Relaxed structures: WGeSi

Biaxial strain was applied to WGeSi in the (001) plane. Positive strain is tensile. Indices refer to the conventional cell of the ordered crystal (Pm). On the tetragonal axes of the simpler crystal in which Si and Ge aren't told apart, (001) is of the type {112}. The atoms and the rest of the lattice relaxed, so that the only stress is the imposed one.

WGeSi (Pm), -2% biaxial strain in the (001) plane, relaxed in PBE (VASP):
{"group": "Pm", "cell": {"a": 4.564, "b": 4.558, "c": 8.13, "beta": 90.2}, "sites": [["Ge", "1a", 0.5, 0, 0.834], ["Ge", "1b", 0.2536, 0.5, 0.5869], ["Ge", "1b", 0.7472, 0.5, 0.0797], ["Ge", "1b", 0.7516, 0.5, 0.4153], ["Si", "1a", 0.0076, 0, 0.329], ["Si", "1a", 0.4964, 0, 0.1727], ["Si", "1a", 0.9906, 0, 0.6648], ["Si", "1b", 0.2429, 0.5, 0.9203], ["W", "1a", 0.0049, 0, 0.0022], ["W", "1a", 0.4998, 0, 0.4968], ["W", "1b", 0.2501, 0.5, 0.2468], ["W", "1b", 0.7554, 0.5, 0.7516]]}

WGeSi (Pm), -1% biaxial strain in the (001) plane, relaxed in PBE (VASP):
{"group": "Pm", "cell": {"a": 4.611, "b": 4.605, "c": 8.095, "beta": 90.14}, "sites": [["Ge", "1a", 0.5005, 0, 0.834], ["Ge", "1b", 0.2542, 0.5, 0.5867], ["Ge", "1b", 0.7477, 0.5, 0.0797], ["Ge", "1b", 0.7511, 0.5, 0.4156], ["Si", "1a", 0.0083, 0, 0.329], ["Si", "1a", 0.4956, 0, 0.1727], ["Si", "1a", 0.99, 0, 0.6651], ["Si", "1b", 0.2421, 0.5, 0.9204], ["W", "1a", 0.005, 0, 0.0019], ["W", "1a", 0.4999, 0, 0.4967], ["W", "1b", 0.2501, 0.5, 0.2468], ["W", "1b", 0.7555, 0.5, 0.7514]]}

WGeSi (Pm), +1% biaxial strain in the (001) plane, relaxed in PBE (VASP):
{"group": "Pm", "cell": {"a": 4.704, "b": 4.698, "c": 8.035, "beta": 90.07}, "sites": [["Ge", "1a", 0.5016, 0, 0.834], ["Ge", "1b", 0.2553, 0.5, 0.5864], ["Ge", "1b", 0.7486, 0.5, 0.0798], ["Ge", "1b", 0.7503, 0.5, 0.4159], ["Si", "1a", 0.01, 0, 0.3292], ["Si", "1a", 0.4938, 0, 0.1726], ["Si", "1a", 0.9885, 0, 0.6655], ["Si", "1b", 0.2402, 0.5, 0.9207], ["W", "1a", 0.0055, 0, 0.0016], ["W", "1a", 0.5, 0, 0.4967], ["W", "1b", 0.2501, 0.5, 0.2467], ["W", "1b", 0.7562, 0.5, 0.751]]}

WGeSi (Pm), +2% biaxial strain in the (001) plane, relaxed in PBE (VASP):
{"group": "Pm", "cell": {"a": 4.751, "b": 4.745, "c": 8.01, "beta": 90.06}, "sites": [["Ge", "1a", 0.502, 0, 0.834], ["Ge", "1b", 0.2559, 0.5, 0.5863], ["Ge", "1b", 0.749, 0.5, 0.0799], ["Ge", "1b", 0.7499, 0.5, 0.416], ["Si", "1a", 0.011, 0, 0.3293], ["Si", "1a", 0.4928, 0, 0.1725], ["Si", "1a", 0.9877, 0, 0.6656], ["Si", "1b", 0.2391, 0.5, 0.9207], ["W", "1a", 0.0059, 0, 0.0014], ["W", "1a", 0.5, 0, 0.4966], ["W", "1b", 0.2501, 0.5, 0.2467], ["W", "1b", 0.7566, 0.5, 0.7509]]}

WGeSi (Pm), +2% biaxial strain in the (001) plane, other dimensions held, relaxed in PBE (VASP):
{"group": "Pm", "cell": {"a": 4.751, "b": 4.745, "c": 8.063, "beta": 90.11}, "sites": [["Ge", "1a", 0.502, 0, 0.8339], ["Ge", "1b", 0.2561, 0.5, 0.5862], ["Ge", "1b", 0.749, 0.5, 0.0797], ["Ge", "1b", 0.7498, 0.5, 0.4161], ["Si", "1a", 0.0111, 0, 0.3289], ["Si", "1a", 0.4928, 0, 0.1729], ["Si", "1a", 0.9874, 0, 0.6658], ["Si", "1b", 0.2389, 0.5, 0.921], ["W", "1a", 0.006, 0, 0.0015], ["W", "1a", 0.5, 0, 0.4965], ["W", "1b", 0.2501, 0.5, 0.2466], ["W", "1b", 0.7568, 0.5, 0.751]]}
